Relaxed structures: Ag2SnSeTe2

In Ag2SnSeTe2, every Sn atom was replaced by Ti, Zr, Hf or Pb. Each began in the structure of Ag2SnSeTe2, and the atoms and the lattice relaxed within its symmetry.

Ag2SnSeTe2 (Cmc21), relaxed in mBEEF (VASP):
{"group": "Cmc2_1", "cell": {"a": 13.52, "b": 7.733, "c": 7.295}, "sites": [["Ag", "8b", 0.1627, 0.1636, 0.9969], ["Se", "4a", 0, 0.3419, 0.1387], ["Sn", "4a", 0, 0.3397, 0.5086], ["Te", "8b", 0.1673, 0.1721, 0.6211]]}

Ag2SnSeTe2 (Cmc21), relaxed in HISS (our DFT code):
{"group": "Cmc2_1", "cell": {"a": 13.551, "b": 7.715, "c": 7.231}, "sites": [["Ag", "8b", 0.1559, 0.1658, 0.0006], ["Se", "4a", 0, 0.3455, 0.1407], ["Sn", "4a", 0, 0.3414, 0.5073], ["Te", "8b", 0.1656, 0.1785, 0.6171]]}

Ag2SnSeTe2 (Cmc21), relaxed in HSE06 (our DFT code):
{"group": "Cmc2_1", "cell": {"a": 13.606, "b": 7.73, "c": 7.268}, "sites": [["Ag", "8b", 0.1565, 0.1667, 0.0004], ["Se", "4a", 0, 0.3429, 0.139], ["Sn", "4a", 0, 0.341, 0.5073], ["Te", "8b", 0.1661, 0.177, 0.6182]]}

Ag2TiSeTe2 (Cmc21), relaxed in PBEsol (our DFT code):
{"group": "Cmc2_1", "cell": {"a": 12.904, "b": 7.086, "c": 7.271}, "sites": [["Ag", "8b", 0.1557, 0.1828, 0.4868], ["Se", "4a", 0, 0.3203, 0.6732], ["Te", "8b", 0.1572, 0.185, 0.1152], ["Ti", "4a", 0, 0.3799, 0.0062]]}

Ag2TiSeTe2 (Cmc21), relaxed in HSE06 (our DFT code):
{"group": "Cmc2_1", "cell": {"a": 13.109, "b": 7.46, "c": 7.293}, "sites": [["Ag", "8b", 0.1572, 0.1728, 0.9938], ["Se", "4a", 0, 0.3456, 0.1647], ["Te", "8b", 0.1553, 0.1851, 0.6133], ["Ti", "4a", 0, 0.3646, 0.5043]]}

Ag2ZrSeTe2 (Cmc21), relaxed in PBEsol (our DFT code):
{"group": "Cmc2_1", "cell": {"a": 13.486, "b": 6.702, "c": 6.554}, "sites": [["Ag", "8b", 0.152, 0.0885, 0.9983], ["Se", "4a", 0, 0.1999, 0.2139], ["Te", "8b", 0.1539, 0.3137, 0.6338], ["Zr", "4a", 0, 0.4397, 0.9051]]}

Ag2ZrSeTe2 (Cmc21), relaxed in HSE06 (our DFT code):
{"group": "Cmc2_1", "cell": {"a": 13.671, "b": 6.907, "c": 6.742}, "sites": [["Ag", "8b", 0.1568, 0.0878, 0.0058], ["Se", "4a", 0, 0.215, 0.1986], ["Te", "8b", 0.1497, 0.3101, 0.6381], ["Zr", "4a", 0, 0.4434, 0.8968]]}

Ag2HfSeTe2 (Cmc21), relaxed in PBEsol (our DFT code):
{"group": "Cmc2_1", "cell": {"a": 13.461, "b": 6.709, "c": 6.535}, "sites": [["Ag", "8b", 0.1524, 0.0876, 0.9996], ["Hf", "4a", 0, 0.4411, 0.9038], ["Se", "4a", 0, 0.2041, 0.212], ["Te", "8b", 0.1529, 0.3144, 0.6342]]}

Ag2HfSeTe2 (Cmc21), relaxed in HSE06 (our DFT code):
{"group": "Cmc2_1", "cell": {"a": 13.653, "b": 6.931, "c": 6.722}, "sites": [["Ag", "8b", 0.1581, 0.0845, 0.0086], ["Hf", "4a", 0, 0.4494, 0.8969], ["Se", "4a", 0, 0.2165, 0.1938], ["Te", "8b", 0.1488, 0.3119, 0.6377]]}

Ag2PbSeTe2 (Cmc21), relaxed in mBEEF (VASP):
{"group": "Cmc2_1", "cell": {"a": 13.681, "b": 7.726, "c": 7.414}, "sites": [["Ag", "8b", 0.1657, 0.1714, 0.0018], ["Pb", "4a", 0, 0.3342, 0.4991], ["Se", "4a", 0, 0.3285, 0.1213], ["Te", "8b", 0.1709, 0.1627, 0.6296]]}

Ag2PbSeTe2 (Cmc21), relaxed in HISS (our DFT code):
{"group": "Cmc2_1", "cell": {"a": 13.676, "b": 7.75, "c": 7.346}, "sites": [["Ag", "8b", 0.157, 0.1719, 0.0008], ["Pb", "4a", 0, 0.3324, 0.5055], ["Se", "4a", 0, 0.3399, 0.1316], ["Te", "8b", 0.1699, 0.169, 0.6224]]}

Ag2PbSeTe2 (Cmc21), relaxed in HSE06 (our DFT code):
{"group": "Cmc2_1", "cell": {"a": 13.734, "b": 7.771, "c": 7.388}, "sites": [["Ag", "8b", 0.1584, 0.1728, 0.0012], ["Pb", "4a", 0, 0.3325, 0.5042], ["Se", "4a", 0, 0.3362, 0.1285], ["Te", "8b", 0.1705, 0.167, 0.6241]]}

Ag2TiSeTe2 (Cmc21), held on the lattice of Ag2SnSeTe2, relaxed in r2SCAN (our DFT code):
{"group": "Cmc2_1", "cell": {"a": 13.546, "b": 7.692, "c": 7.285}, "sites": [["Ag", "8b", 0.1606, 0.1704, 0.999], ["Se", "4a", 0, 0.3519, 0.1585], ["Te", "8b", 0.1545, 0.1846, 0.6119], ["Ti", "4a", 0, 0.3592, 0.503]]}

Ag2TiSeTe2 (Cmc21), held on the lattice of Ag2SnSeTe2, relaxed in PBEsol (our DFT code):
{"group": "Cmc2_1", "cell": {"a": 13.373, "b": 7.58, "c": 7.219}, "sites": [["Ag", "8b", 0.16, 0.1734, 0.9981], ["Se", "4a", 0, 0.3442, 0.1578], ["Te", "8b", 0.1557, 0.182, 0.6129], ["Ti", "4a", 0, 0.3615, 0.5035]]}

Ag2TiSeTe2 (Cmc21), held on the lattice of Ag2SnSeTe2, relaxed in HSE06 (our DFT code):
{"group": "Cmc2_1", "cell": {"a": 13.599, "b": 7.734, "c": 7.268}, "sites": [["Ag", "8b", 0.1615, 0.1669, 0.9991], ["Se", "4a", 0, 0.3553, 0.1601], ["Te", "8b", 0.153, 0.1876, 0.6104], ["Ti", "4a", 0, 0.3597, 0.5041]]}
